Relaxed structures: Cu2HgGeS4

In Cu2HgGeS4, one S atom in 16 (site 3 of 3) was replaced by P or Cl. All runs used one cell of 32 atoms, in which the atoms and the lattice relaxed.

P substituting for S (site 3 of 3) in Cu2HgGeS4 (Pmn21), 1 in 16, relaxed in r2SCAN:
32
Lattice="0.0232 6.5519 6.3436 0.0009 -6.5132 6.3033 7.7332 0.0324 6.3382" pbc="T T T"
S 0.021 1.925 2.22
Cu 1.945 1.114 3.142
Hg 0.03 -2.224 3.179
S 3.886 -1.886 5.392
P 1.775 0.929 5.354
S 0.023 -2.221 5.735
Cu 1.942 -1.089 6.318
Cu 5.8 -1.046 6.316
Ge 0.061 2.09 6.289
Hg 3.601 2.161 6.357
S 2.115 -0.974 8.615
S 5.657 -0.966 8.616
S 2.14 5.54 8.575
S 3.881 -4.242 8.889
S 3.918 2.299 8.931
Hg 0.024 -2.214 9.537
Ge 3.891 -2.056 9.489
Cu 1.965 1.168 9.475
Cu 5.83 1.157 9.504
Ge 3.906 4.473 9.479
S 3.918 -1.878 11.727
S 5.936 -5.433 11.775
S 1.8 1.063 11.769
S 5.955 1.085 11.796
S 7.736 4.354 12.106
Ge 7.711 -4.389 12.61
Cu 1.956 -1.089 12.583
Cu 5.836 -1.049 12.639
Hg 3.878 2.275 12.69
S 5.677 -0.942 14.938
S 7.748 1.987 14.903
Cu 5.822 1.183 15.833

P substituting for S (site 3 of 3) in Cu2HgGeS4 (Pmn21), 1 in 16, relaxed in PBEsol:
32
Lattice="0.0221 6.5081 6.2938 -0.0015 -6.4722 6.2564 7.6606 0.0318 6.2876" pbc="T T T"
S 0.017 1.91 2.23
Cu 1.932 1.102 3.099
Hg 0.026 -2.217 3.154
P 1.779 0.909 5.305
S 3.85 -1.869 5.377
S 0.023 -2.175 5.686
Ge 0.068 2.078 6.238
Cu 1.927 -1.093 6.283
Cu 5.747 -1.037 6.272
Hg 3.59 2.169 6.295
S 2.073 -0.954 8.544
S 5.619 -0.947 8.542
S 2.096 5.515 8.499
S 3.842 -4.248 8.811
S 3.871 2.251 8.849
Ge 3.851 -2.053 9.415
Cu 5.768 1.146 9.43
Cu 1.944 1.155 9.405
Ge 3.865 4.435 9.404
Hg 0.021 -2.208 9.462
S 5.854 -5.414 11.676
S 3.88 -1.866 11.666
S 1.795 1.039 11.672
S 5.882 1.067 11.696
S 7.662 4.35 12.006
Ge 7.632 -4.353 12.513
Cu 1.934 -1.082 12.49
Cu 5.782 -1.035 12.543
Hg 3.836 2.27 12.585
S 5.638 -0.928 14.813
S 7.671 1.969 14.812
Cu 5.762 1.164 15.709

Cl substituting for S (site 3 of 3) in Cu2HgGeS4 (Pmn21), 1 in 16, relaxed in r2SCAN:
32
Lattice="-0.1086 6.6207 6.3538 0.0157 -6.5791 6.3104 7.7023 -0.0527 6.275" pbc="T T T"
S -0.02 1.937 2.246
Cu 1.975 1.057 2.897
Cl 2.079 0.827 5.301
S 3.848 -2.041 5.361
Ge 0.04 -4.443 6.298
Cu 1.935 -1.365 6.348
Cu 5.687 -1.093 6.325
Ge 0.013 2.246 6.338
Hg 4.147 2.481 6.42
S 1.995 -1.019 8.586
S 5.566 -1.012 8.605
S 1.944 5.519 8.578
S 3.867 -4.307 8.854
S 3.756 2.252 8.89
Ge 3.779 -2.114 9.41
Hg 7.651 -2.325 9.473
Cu 1.796 1.134 9.457
Cu 5.712 1.126 9.48
Ge 3.724 4.456 9.463
S 5.938 -5.58 11.734
S 3.707 -1.868 11.666
S 5.916 0.993 11.747
S 1.683 1.083 11.77
S 7.622 -2.296 12.039
S 7.472 4.449 12.04
Cu 1.762 -1.081 12.591
Cu 5.691 -1.124 12.617
Hg 3.878 2.178 12.647
S 5.505 -1.024 14.914
S 7.55 1.926 14.917
Hg 7.597 -2.309 15.834
Cu 5.641 1.103 15.815

Cl substituting for S (site 3 of 3) in Cu2HgGeS4 (Pmn21), 1 in 16, relaxed in PBEsol:
32
Lattice="-0.0887 6.566 6.2997 0.0142 -6.5282 6.2602 7.655 -0.042 6.2341" pbc="T T T"
S -0.019 1.912 2.253
Cu 1.96 1.054 2.9
Cl 2.045 0.853 5.277
S 3.822 -1.987 5.351
Ge 0.046 -4.404 6.244
Cu 1.912 -1.325 6.297
Cu 5.671 -1.088 6.279
Ge 0.003 2.211 6.27
Hg 4.151 2.476 6.372
S 1.974 -1 8.517
S 5.558 -0.995 8.531
S 1.93 5.492 8.509
S 3.849 -4.312 8.786
S 3.75 2.203 8.82
Ge 3.766 -2.106 9.336
Hg 7.604 -2.311 9.4
Cu 1.815 1.118 9.384
Cu 5.683 1.113 9.401
Ge 3.718 4.417 9.388
S 5.897 -5.548 11.638
S 3.695 -1.84 11.6
S 5.849 0.973 11.649
S 1.718 1.058 11.666
S 7.579 -2.235 11.942
S 7.466 4.434 11.933
Cu 1.771 -1.066 12.501
Cu 5.662 -1.12 12.519
Hg 3.852 2.202 12.549
S 5.502 -1 14.788
S 7.534 1.903 14.82
Hg 7.556 -2.287 15.695
Cu 5.63 1.094 15.688
